Trigonal NaLaTi2O6 from first principles

The starting structure is a calculated one, made by putting other elements into a structure from the Materials Project or the Crystallography Open Database and relaxing it with the learned potential PET-OMat.

Our DFT code relaxed the cell in PBEsol, with our DFT code's soft PAW datasets, plane waves to 420 eV, Gaussian smearing of 0.02 eV. A copy was also relaxed with the hybrid HSE06 (our DFT code) and the machine-learned potential SevenNet-l3i5.

Computing times, on virtual CPUs of a shared AMD EPYC server
Method | k-points | One run
PBEsol (our DFT code) | 6×6×6 | 29 s on 1 CPU
r2SCAN (our DFT code) | 6×6×6 | 28 s on 1 CPU
MS1 (VASP) | 6×6×6 | not given
HSE06 (our DFT code) | 3×3×3 | 37 s on 1 CPU
HSE12s (our DFT code) | 3×3×3 | 47 s on 1 CPU
RPA@r2SCAN (VASP) | n/a | not given
SevenNet-l3i5 | n/a | under 1 s on 1 CPU
One run is the wall time to compute the 10-atom cell from scratch, at fixed geometry with those k-points, plus any analysis of its bands, orbitals and charges, which differs between methods. Semilocal runs correct the energies, forces and stresses of HSE06 (our DFT code) and HSE12s (our DFT code) for a coarse k-mesh, and a single run's time leaves them out. The RPA's time for a cell covers about twenty starts of its program, on the primitive cell and several k-meshes, which count as one run.

The HSE06 k-mesh is coarse, which can put its gap about 0.05 eV off.

Property | PBEsol | HSE06 | SevenNet-l3i5
Band gap (eV) | 2.33 | 3.84 | n/a
Formation energy (eV/atom) | −3.115 | −3.170 | −3.033
Volume per atom (Å³) | 11.42 | 11.45 | 11.90
Bulk modulus (GPa) | 154 | 145 | 124
Harmonic-mean electron mass (m_e) | n/a | 0.883 | n/a
Harmonic-mean hole mass (m_e) | 2.48 | 2.21 | n/a

In PBEsol the gap is indirect; the valence edge is mainly O p; the conduction edge is mainly Ti d.

A sample of this composition has been made, with a cell that fits R-3c (Jimenez et al., 2009).

At 0 K, PBEsol finds no imaginary vibration at the zone centre. MS1 in the program VASP and the hybrid HSE12s in our DFT code relax the crystal into a higher symmetry, or very nearly so. The RPA's numerical error is about 5 meV per atom in a crystal with a clear gap and 15 in one without, or at times three times that, so it doesn't resolve smaller differences. In RPA@r2SCAN (VASP), at the PBEsol geometry and so with some strain energy, this crystal's formation energy from the elements is −3.237 eV/atom.

data_NaLaTi2O6
_symmetry_space_group_name_H-M 'R3'
_symmetry_Int_Tables_number 146
_cell_length_a 5.45
_cell_length_b 5.45
_cell_length_c 13.319
_cell_angle_alpha 90
_cell_angle_beta 90
_cell_angle_gamma 120
loop_
_atom_site_label
_atom_site_fract_x
_atom_site_fract_y
_atom_site_fract_z
O1 0.3342 0.2249 0.1815
O2 0.0018 0.4469 0.015
Na1 0 0 0.0042
Ti1 0 0 0.7564
Ti2 0 0 0.2577
La1 0 0 0.5057

La has 3 O at 2.41 Å; Ti has 6 O at 1.89 to 2.01 Å.